Relaxed structures: LuSe

In LuSe, one Lu atom in 16 was replaced by Y, Zr or La. All runs used one cell of 32 atoms, in which the atoms and the lattice relaxed.

Y substituting for Lu in LuSe (Fm-3m), 1 in 16, relaxed in PBE (VASP):
{"group": "Im-3m", "cell": {"a": 11.282}, "sites": [["Lu", "6b", 0, 0, 0.5], ["Lu", "24h", 0, 0.2489, 0.2489], ["Se", "8c", 0.25, 0.25, 0.25], ["Se", "12d", 0, 0.25, 0.5], ["Se", "12e", 0, 0, 0.2535], ["Y", "2a", 0, 0, 0]]}

Zr substituting for Lu in LuSe (Fm-3m), 1 in 16, relaxed in PBE (VASP):
{"group": "R3m", "cell": {"a": 15.975, "c": 9.68}, "sites": [["Lu", "9b", 0.0033, 0.5017, 0.9855], ["Lu", "9b", 0.0773, 0.1546, 0.6818], ["Lu", "9b", 0.1727, 0.0863, 0.3348], ["Lu", "18c", 0.0055, 0.253, 0.0047], ["Se", "3a", 0, 0, 0.4914], ["Se", "9b", 0.0016, 0.5008, 0.4944], ["Se", "9b", 0.0778, 0.1556, 0.1616], ["Se", "9b", 0.1805, 0.0902, 0.8361], ["Se", "18c", 0.0058, 0.2505, 0.504], ["Zr", "3a", 0, 0, 0.9568]]}
